Relaxed structures: In2Ga5AlN8

One point defect at a time was put into In2Ga5AlN8: N vacancy (site 8 of 8); Ga interstitial. The perfect cell has 32 atoms. Its lattice was held, and the atoms relaxed.

In2Ga5AlN8 (Pm), relaxed in PBE:
{"group": "Pm", "cell": {"a": 5.698, "b": 3.29, "c": 10.789, "beta": 90.01}, "sites": [["Al", "1b", 0.3335, 0.5, 0.7379], ["Ga", "1a", 0.4988, 0, 0.5005], ["Ga", "1a", 0.8328, 0, 0.2595], ["Ga", "1a", 0.8337, 0, 0.7381], ["Ga", "1b", 0.0013, 0.5, 0.4995], ["Ga", "1b", 0.3338, 0.5, 0.2594], ["In", "1a", 0.4992, 0, 0.9959], ["In", "1b", 0.0004, 0.5, 0.9975], ["N", "1a", 0.4919, 0, 0.7913], ["N", "1a", 0.4995, 0, 0.3178], ["N", "1a", 0.8322, 0, 0.0789], ["N", "1a", 0.8335, 0, 0.5562], ["N", "1b", 0.0004, 0.5, 0.3169], ["N", "1b", 0.0081, 0.5, 0.7938], ["N", "1b", 0.3333, 0.5, 0.5611], ["N", "1b", 0.3342, 0.5, 0.0793]]}

A neutral N vacancy (site 8 of 8) in In2Ga5AlN8 (Pm), 32-atom cell, relaxed in PBE:
31
Lattice="-5.6985 -3.2904 -0.0006 5.6985 -3.2904 0.0006 0.0012 3.2904 10.7885" pbc="T T T"
In -0.007 -4.927 0.006
In -2.845 -3.29 0.003
In -0.007 -1.654 0.006
N -1.934 -4.984 0.834
N 1.029 -3.29 0.818
N -1.934 -1.597 0.834
N -4.751 -3.29 0.865
Ga 0.968 -3.29 2.768
Ga 3.782 -1.66 2.778
Ga -1.916 -1.63 2.777
Ga 0.946 0 2.806
N -0.011 -4.929 3.416
N -2.847 -3.29 3.434
N -0.011 -1.652 3.416
N 2.849 -3.29 3.454
Ga -0.008 -4.929 5.384
Ga 2.835 -3.29 5.408
Ga -0.008 -1.652 5.384
Ga 2.84 0 5.403
N 0.939 -3.29 6.011
N 0.937 0 6.019
N -1.911 -1.653 6.089
N 3.787 -1.637 6.09
Ga 0.93 -3.29 7.97
Al 3.865 -1.751 7.975
Al -1.834 -1.54 7.974
Ga 0.967 0 8.016
N -0.045 -1.659 8.589
N -2.818 0 8.561
N -0.045 1.659 8.589
In 2.877 0 10.475

A neutral Ga interstitial in In2Ga5AlN8 (Pm), 32-atom cell, relaxed in PBE:
33
Lattice="-5.6985 -3.2904 -0.0006 5.6985 -3.2904 0.0006 0.0012 3.2904 10.7885" pbc="T T T"
N -1.976 -4.95 0.944
In 0.05 -4.95 0.859
N -1.845 -1.66 0.892
N -4.655 -3.461 1.056
N 1.043 -3.149 1.057
Ga -1.879 -1.66 2.818
Ga 3.705 -1.66 2.882
Ga 0.99 -3.2 2.964
Ga 0.99 -0.119 2.964
N -0.013 -4.95 3.34
N -2.819 -3.29 3.474
N 2.88 -3.319 3.474
N -0.042 -1.66 3.559
Ga 5.666 -1.66 5.286
Ga -2.818 -3.291 5.401
Ga -2.818 -0.028 5.401
Ga -0.038 -1.66 5.501
N 0.957 -3.353 5.873
N 0.957 0.034 5.873
N -1.945 -1.66 6.02
N 3.811 -1.66 6.008
Ga 0.942 -3.461 7.773
Ga 0.942 0.141 7.773
Al -1.908 -1.66 7.896
Al 3.82 -1.66 7.898
N -0.038 -1.66 8.082
N -2.779 -0.018 8.452
N 2.919 -0.01 8.453
N -0.067 1.631 8.532
Ga 1.245 -1.66 9.467
In -2.811 -0.017 10.782
In 2.888 -0.012 10.783
In 0.043 1.631 10.758
